Computed properties of Sn4Ge3Si5 (Cm)

The starting structure is that of Si (I4/mmm), with 1/3 of the Si replaced by Sn and 1/4 of the Si replaced by Ge in one ordered arrangement.

VASP relaxed the cell in PBEsol, with PBE PAW potentials (Si, Ge_d, Sn_d), a 500 eV cutoff, Gaussian smearing of 0.02 eV. A copy was also relaxed with the machine-learned potential SevenNet-l3i5 and MS2 (GPAW).

Computing times, on virtual CPUs of a shared server
Method | k-points | One run
PBEsol (VASP) | 6×6×2 | not given
MS2 (GPAW) | 6×6×2 | 9.2 min on 8 CPUs
SevenNet-l3i5 | n/a | under 1 s on 1 CPU
One run is the wall time to compute the 12-atom cell from scratch, at fixed geometry with those k-points, plus any analysis of its bands, orbitals and charges, which differs between methods.

Method | Band gap (eV) | Formation energy (eV/atom) | Volume per atom (Å³) | Bulk modulus (GPa)
PBEsol | 0.00 | 0.190 | 26.61 | n/a
SevenNet-l3i5 | n/a | 0.185 | 27.36 | 55
MS2 | 0.34 | n/a | 26.63 | n/a

It has no band gap in PBEsol.

At 0 K, SevenNet-l3i5 finds no imaginary vibration in a supercell of 48 atoms. In PBEsol it is unstable against its elements.

{"space_group": "Cm (No. 8)", "abc_angstrom": [10.15, 4.134, 16.037], "angles": [90, 108.4, 90], "sites": [["Si", "2a", 0.8413, 0, 0.0062], ["Si", "2a", 0.7193, 0, 0.4458], ["Si", "2a", 0.1359, 0, 0.6651], ["Si", "2a", 0.5117, 0, 0.6652], ["Si", "2a", 0.6019, 0, 0.2104], ["Ge", "2a", 0.9415, 0, 0.8883], ["Ge", "2a", 0.0588, 0, 0.1254], ["Ge", "2a", 0.5012, 0, 0.3283], ["Sn", "2a", 0.3836, 0, 0.7848], ["Sn", "2a", 0.1931, 0, 0.0068], ["Sn", "2a", 0.2642, 0, 0.5454], ["Sn", "2a", 0.8473, 0, 0.3282]]}